Relaxed structures: In2AsSb

In In2AsSb, one In atom in 14 (next to 1 As and 3 Sb) was replaced by Cd or Hg. All runs used one cell of 28 atoms, in which the atoms and the lattice relaxed.

Cd substituting for In (next to 1 As and 3 Sb) in In2AsSb (R3m), 1 in 14, relaxed in PBEsol (VASP):
{"group": "R3", "cell": {"a": 11.724, "c": 22.052}, "sites": [["As", "3a", 0, 0, 0.841], ["As", "9b", 0.0483, 0.8101, 0.506], ["As", "9b", 0.1433, 0.4277, 0.8387], ["Cd", "3a", 0, 0, 0.7239], ["In", "3a", 0, 0, 0.2085], ["In", "9b", 0.0466, 0.8102, 0.877], ["In", "9b", 0.0521, 0.812, 0.3866], ["In", "9b", 0.1408, 0.4262, 0.7191], ["In", "9b", 0.1422, 0.4271, 0.2098], ["Sb", "3a", 0, 0, 0.3372], ["Sb", "9b", 0.048, 0.808, 0.0052], ["Sb", "9b", 0.1474, 0.4347, 0.3374]]}

Hg substituting for In (next to 1 As and 3 Sb) in In2AsSb (R3m), 1 in 14, relaxed in PBEsol (VASP):
{"group": "R3", "cell": {"a": 11.728, "c": 22.054}, "sites": [["As", "3a", 0, 0, 0.8411], ["As", "9b", 0.0482, 0.8102, 0.506], ["As", "9b", 0.1433, 0.4278, 0.8387], ["Hg", "3a", 0, 0, 0.7241], ["In", "3a", 0, 0, 0.2085], ["In", "9b", 0.0467, 0.8097, 0.8768], ["In", "9b", 0.0518, 0.8118, 0.3865], ["In", "9b", 0.1414, 0.4264, 0.7192], ["In", "9b", 0.1422, 0.4273, 0.2098], ["Sb", "3a", 0, 0, 0.3372], ["Sb", "9b", 0.0483, 0.8082, 0.0051], ["Sb", "9b", 0.1474, 0.4347, 0.3376]]}
